Computed properties of SnGeC5Si (I-4)

SnGeC5Si was built from SnGe6Si (I-4; itself made from Ge by substitution) by replacing 83.3% of the Ge by C in an ordered pattern.

Structure relaxed by HSE06 in the program VASP. Also run on that structure: vdW-DF3-opt1 (Quantum ESPRESSO). Relaxed separately: r2SCAN (VASP) and PBEsol (VASP).

Computing times, on virtual CPUs of a shared Intel Xeon server
Method | k-points | One run
HSE06 (VASP) | 3×3×3 | not given
PBEsol (VASP) | 7×7×7 | not given
r2SCAN (VASP) | 7×7×7 | not given
vdW-DF3-opt1 (Quantum ESPRESSO) | 7×7×7 | 6.2 min on 2 CPUs
One run is the wall time to compute the 8-atom cell from scratch, at fixed geometry with those k-points, plus any analysis of its bands, orbitals and charges, which differs between methods. Semilocal runs correct the energies, forces and stresses of HSE06 (VASP) for a coarse k-mesh, and a single run's time leaves them out.

The formation energy's elemental references include diamond-cubic C. Optical values are for the mean permittivity over polarisations, from direct transitions, broadened by 0.1 eV or more, and lack excitons, local fields and phonons. They have a k-mesh of their own (12×12×12), which can leave them a few per cent off. For HSE06 they come from its own bands, often on a coarser mesh. The onset of absorption is not the band gap. In tests on known crystals, it was typically 23% too low in PBEsol and 8% too low in r2SCAN, but 9% too high with the hybrid HSE06. In tests on transparent crystals, the index at 589 nm was typically 11% too high in PBEsol and 6% too high in r2SCAN, and 3 or 4% off with the hybrid HSE06. The HSE06 k-mesh is coarse, which can put its gap about 0.1 eV off.

data_SnGeC5Si
_symmetry_space_group_name_H-M 'I-4'
_symmetry_Int_Tables_number 82
_cell_length_a 4.371
_cell_length_b 4.371
_cell_length_c 8.819
_cell_angle_alpha 90
_cell_angle_beta 90
_cell_angle_gamma 90
loop_
_atom_site_label
_atom_site_fract_x
_atom_site_fract_y
_atom_site_fract_z
Si1 0 0 0.5
C1 0 0 0
C2 0.2036 0.2324 0.1029
Ge1 0 0.5 0.25
Sn1 0.5 0 0.25

Si has 4 C at 1.97 Å; Sn has 4 C at 2.10 Å; Ge has 4 C at 1.96 Å.

In HSE06 it is unstable against its elements.

Band gap (eV): HSE06 gives 1.78, r2SCAN gives 1.28, PBEsol gives 0.95, vdW-DF3-opt1 gives 1.08
Formation energy (eV/atom): HSE06 gives 0.703, r2SCAN gives 0.658, PBEsol gives 0.659
Volume per atom (Å³): HSE06 gives 10.53, r2SCAN gives 10.67, PBEsol gives 10.57
Onset of strong absorption (10 per μm), in eV: HSE06 gives 4.23, r2SCAN gives 3.52, PBEsol gives 3.14
Reflectance at 589 nm (%): HSE06 gives 22.4, r2SCAN gives 26.1, PBEsol gives 28.7
Refractive index at 589 nm: HSE06 gives 2.80, r2SCAN gives 3.09, PBEsol gives 3.30

In HSE06 the gap is direct; the valence edge is mainly C p; the conduction edge is mainly C p, Si p and C s.